Relaxed structures: ScTaB4

One point defect at a time was put into ScTaB4: B vacancy (site 2 of 2); Sc-on-Ta antisite; H interstitial. The perfect cell has 24 atoms. Its lattice was held, and the atoms relaxed.

A neutral B vacancy (site 2 of 2) in ScTaB4 (Pmmm), 24-atom cell, relaxed in PBEsol (VASP):
{"group": "Fmm2", "cell": {"a": 6.717, "b": 12.335, "c": 10.716}, "sites": [["B", "4a", 0, 0, 0.0835], ["B", "4a", 0, 0, 0.4178], ["B", "4a", 0, 0, 0.5835], ["B", "8c", 0, 0.124, 0.3355], ["B", "8c", 0, 0.1241, 0.1656], ["B", "8c", 0, 0.1246, 0.6664], ["B", "8c", 0, 0.1307, 0.8329], ["B", "8c", 0, 0.2487, 0.4166], ["B", "8c", 0, 0.2491, 0.5814], ["Sc", "8b", 0.25, 0.25, 0.2502], ["Sc", "8d", 0.2493, 0, 0.7514], ["Ta", "16e", 0.247, 0.1253, 0.9996]]}

A neutral Sc-on-Ta antisite in ScTaB4 (Pmmm), 24-atom cell, relaxed in PBEsol (VASP):
{"group": "Fmmm", "cell": {"a": 6.717, "b": 10.716, "c": 12.335}, "sites": [["B", "16k", 0.25, 0.1657, 0.25], ["B", "16o", 0.2487, 0.166, 0.5], ["B", "32p", 0.2494, 0.0826, 0.3747], ["Sc", "4a", 0, 0, 0], ["Sc", "16m", 0, 0.2499, 0.375], ["Ta", "4b", 0, 0, 0.5], ["Ta", "8i", 0, 0, 0.2499]]}

A neutral H interstitial in ScTaB4 (Pmmm), 24-atom cell, relaxed in PBEsol (VASP):
25
Lattice="0 3.3583 -5.358 0 -3.3583 -5.358 -6.1673 -3.3583 0" pbc="T T T"
B -3.147 -1.627 -8.891
Ta -4.687 -3.314 -7.993
Ta -1.605 0.055 -8.007
B -3.142 -1.629 -7.114
B -0.066 -1.625 -7.107
B -0.065 1.729 -7.114
B -4.687 -4.982 -6.214
B -4.687 -1.606 -6.241
B -1.604 -1.628 -6.225
B -1.603 1.73 -6.225
Sc -3.111 -3.308 -5.339
Sc -0.067 -3.308 -5.322
Sc -3.14 0.05 -5.322
Sc -0.096 0.05 -5.339
B -4.687 -5.025 -4.422
H -4.687 -2.99 -4.428
B -4.687 -1.599 -4.432
B -1.601 -1.628 -4.422
B -1.606 1.73 -4.422
B -3.125 -1.598 -3.523
B -0.06 -1.627 -3.533
B -0.082 1.76 -3.523
Ta -4.687 -3.306 -2.602
Ta -1.602 0.055 -2.649
B -3.141 -1.625 -1.749
